Mg4Rh8Al3Si (Pm-3m)

This crystal was derived from MgRh2Si (Fm-3m) by replacing 75% of the Si by Al in an ordered pattern.

Structure relaxed by r2SCAN in our DFT code. Relaxed separately: the hybrid HSE06 (our DFT code) and PBEsol (our DFT code).

Computing times, on virtual CPUs of a shared Intel Xeon server
Method | k-points | One run
r2SCAN (our DFT code) | 5×5×5 | 49 s on 1 CPU
r2SCAN (VASP) | 5×5×5 | not given
PBEsol (our DFT code) | 5×5×5 | 53 s on 1 CPU
MS-B86bl (VASP) | 5×5×5 | not given
HSE06 (our DFT code) | 5×5×5 | 2.2 min on 6 CPUs
One run is the wall time to compute the 16-atom cell from scratch, at fixed geometry with those k-points, plus any analysis of its bands, orbitals and charges, which differs between methods.

HSE06 tends to make a metal's bands too wide and its moments too large, so a GGA is often nearer to measurement. The density of states is a broadened average over interpolated bands, and can be 20% or more from the value at the Fermi level itself.

The crystal is cubic (Pm-3m). Its primitive cell in POSCAR format:
Mg4Rh8Al3Si
1.0
0 0 -6.0154
-6.0154 0 0
0 6.0154 0
Mg Al Si Rh
4 3 1 8
Direct
0 0 0
0 0.5 0.5
0.5 0 0.5
0.5 0.5 0
0.5 0.5 0.5
0.5 0 0
0 0.5 0
0 0 0.5
0.7536 0.7536 0.2536
0.7536 0.2464 0.7464
0.2464 0.7536 0.7464
0.2464 0.2464 0.2536
0.2464 0.2464 0.7464
0.2464 0.7536 0.2536
0.7536 0.2464 0.2536
0.7536 0.7536 0.7464

At 0 K, PBEsol finds no imaginary vibration at the zone centre.

Property | Method and value
Formation energy (eV/atom) | r2SCAN gives −0.894, HSE06 gives −1.068, PBEsol gives −0.824
Volume per atom (Å³) | r2SCAN gives 13.60, HSE06 gives 13.49, PBEsol gives 13.52
Bulk modulus (GPa) | PBEsol gives 179
Density of states within 0.4 eV of E_F (states/eV per atom) | r2SCAN gives 0.25, HSE06 gives 0.21, PBEsol gives 0.26
Shear modulus (GPa) | PBEsol gives 98
Debye temperature from elasticity (K) | PBEsol gives 489

It has no band gap in r2SCAN, and the states at the Fermi level are mainly Rh d. It has none in HSE06 either. With 7×7×7 k-points in place of 5×5×5, r2SCAN gives a density of states within 0.4 eV of E_F of 0.22 states/eV per atom.